Relaxed structures: BiSbSe3

In BiSbSe3, one Sb atom in 7 was replaced by Ge, Sn or Pb. All runs used one cell of 35 atoms, in which the atoms and the lattice relaxed.

BiSbSe3 (R3m), relaxed in PBE+D3(BJ) (VASP):
{"group": "R3m", "cell": {"a": 4.087, "c": 28.364}, "sites": [["Bi", "3a", 0, 0, 0.3997], ["Sb", "3a", 0, 0, 0.5997], ["Se", "3a", 0, 0, 0.2128], ["Se", "3a", 0, 0, 0.7899], ["Se", "3a", 0, 0, 0.9978]]}

Ge substituting for Sb in BiSbSe3 (R3m), 1 in 7, spin-polarized, relaxed in PBE+D3(BJ) (VASP):
{"group": "R3", "cell": {"a": 10.732, "c": 28.467}, "sites": [["Bi", "3a", 0, 0, 0.9714], ["Bi", "9b", 0.045, 0.2377, 0.6374], ["Bi", "9b", 0.1424, 0.714, 0.9711], ["Ge", "3a", 0, 0, 0.1701], ["Sb", "9b", 0.0497, 0.2412, 0.8376], ["Sb", "9b", 0.1427, 0.7179, 0.1712], ["Se", "3a", 0, 0, 0.3615], ["Se", "3a", 0, 0, 0.5689], ["Se", "3a", 0, 0, 0.7838], ["Se", "9b", 0.0471, 0.2344, 0.2354], ["Se", "9b", 0.0478, 0.2389, 0.0282], ["Se", "9b", 0.0487, 0.2389, 0.4506], ["Se", "9b", 0.1412, 0.712, 0.3616], ["Se", "9b", 0.1442, 0.716, 0.5693], ["Se", "9b", 0.1513, 0.7121, 0.7857]]}

Sn substituting for Sb in BiSbSe3 (R3m), 1 in 7, relaxed in PBE+D3(BJ) (VASP):
{"group": "R3", "cell": {"a": 10.794, "c": 28.374}, "sites": [["Bi", "3a", 0, 0, 0.5431], ["Bi", "9b", 0.0462, 0.2376, 0.2092], ["Bi", "9b", 0.1427, 0.7143, 0.5428], ["Sb", "9b", 0.0492, 0.2387, 0.4089], ["Sb", "9b", 0.1414, 0.7129, 0.7425], ["Se", "3a", 0, 0, 0.141], ["Se", "3a", 0, 0, 0.3549], ["Se", "3a", 0, 0, 0.9331], ["Se", "9b", 0.0467, 0.238, 0.0221], ["Se", "9b", 0.0476, 0.2384, 0.5997], ["Se", "9b", 0.0476, 0.2365, 0.8073], ["Se", "9b", 0.1394, 0.7152, 0.3552], ["Se", "9b", 0.1428, 0.713, 0.9331], ["Se", "9b", 0.1429, 0.7144, 0.1411], ["Sn", "3a", 0, 0, 0.7423]]}

Pb substituting for Sb in BiSbSe3 (R3m), 1 in 7, relaxed in PBE+D3(BJ) (VASP):
{"group": "R3", "cell": {"a": 10.818, "c": 28.436}, "sites": [["Bi", "3a", 0, 0, 0.9728], ["Bi", "9b", 0.0478, 0.2376, 0.6379], ["Bi", "9b", 0.1436, 0.7137, 0.9709], ["Pb", "3a", 0, 0, 0.1674], ["Sb", "9b", 0.05, 0.238, 0.8383], ["Sb", "9b", 0.1394, 0.709, 0.1709], ["Se", "3a", 0, 0, 0.3612], ["Se", "3a", 0, 0, 0.5705], ["Se", "3a", 0, 0, 0.7851], ["Se", "9b", 0.0438, 0.2362, 0.4512], ["Se", "9b", 0.0481, 0.2391, 0.0285], ["Se", "9b", 0.0485, 0.2405, 0.2371], ["Se", "9b", 0.1253, 0.7184, 0.7821], ["Se", "9b", 0.1434, 0.7122, 0.5697], ["Se", "9b", 0.1459, 0.7178, 0.3611]]}
